Orthorhombic Ba2PtAuAl4 from first principles

The starting structure is a calculated one from the Open Quantum Materials Database.

How was it computed?
The geometry is from r2SCAN (our DFT code, 500 eV cutoff) under symmetry constraints. Single-point runs followed with the hybrid HISS (our DFT code). Values from PBEsol (our DFT code) and the machine-learned potential PET-OMAD-S follow a separate relaxation.

Computing times, on virtual CPUs of a shared AMD EPYC server
Method | k-points | One run
r2SCAN (our DFT code) | 6×10×10 | 1.9 min on 2 CPUs
r2SCAN (VASP) | 6×10×10 | not given
PBEsol (our DFT code) | 6×10×10 | 2.2 min on 1 CPU
r2SCAN+SOC (our DFT code) | 6×10×10 | 3.4 min on 2 CPUs
HSE06 (our DFT code) | 6×10×10 | 71 s on 12 CPUs
HISS (our DFT code) | 6×10×10 | 91 s on 12 CPUs
PET-OMAD-S | n/a | under 1 s on 1 CPU
One run is the wall time to compute the 8-atom cell from scratch, at fixed geometry with those k-points, plus any analysis of its bands, orbitals and charges, which differs between methods.

HISS tends to make a metal's bands too wide and its moments too large, so a GGA is often nearer to measurement. HISS is a doubly range-separated hybrid on PBE, with exact exchange only at middle range. The density of states is a broadened average over interpolated bands, and can be 20% or more from the value at the Fermi level itself.

Where are the atoms?
data_Ba2PtAuAl4
_symmetry_space_group_name_H-M 'Amm2'
_symmetry_Int_Tables_number 38
_cell_length_a 7.402
_cell_length_b 4.294
_cell_length_c 12.559
_cell_angle_alpha 90
_cell_angle_beta 90
_cell_angle_gamma 90
loop_
_atom_site_label
_atom_site_fract_x
_atom_site_fract_y
_atom_site_fract_z
Al1 0.1813 0 0.7318
Al2 0.3065 0 0.3575
Ba1 0 0 0.0013
Ba2 0.5 0 0.0886
Pt1 0 0 0.2667
Au1 0.5 0 0.8188

What is known of its stability?
At 0 K, PBEsol finds no imaginary vibration at the zone centre, though PET-OMAD-S finds it unstable against strain.

What does the calculation predict?
Property | Method and value
Formation energy (eV/atom) | r2SCAN gives −0.720, PBEsol gives −0.648, PET-OMAD-S gives −0.632
Volume per atom (Å³) | r2SCAN gives 24.95, PBEsol gives 24.09, PET-OMAD-S gives 24.15
Bulk modulus (GPa) | PBEsol gives 57
Density of states at E_F (states/eV per atom) | r2SCAN gives 0.49, PBEsol gives 0.55, HISS gives 0.42
Shear modulus (GPa) | PBEsol gives 30
Debye temperature from elasticity (K) | PBEsol gives 243

It has no band gap in r2SCAN. It has none in HSE06 or HISS either.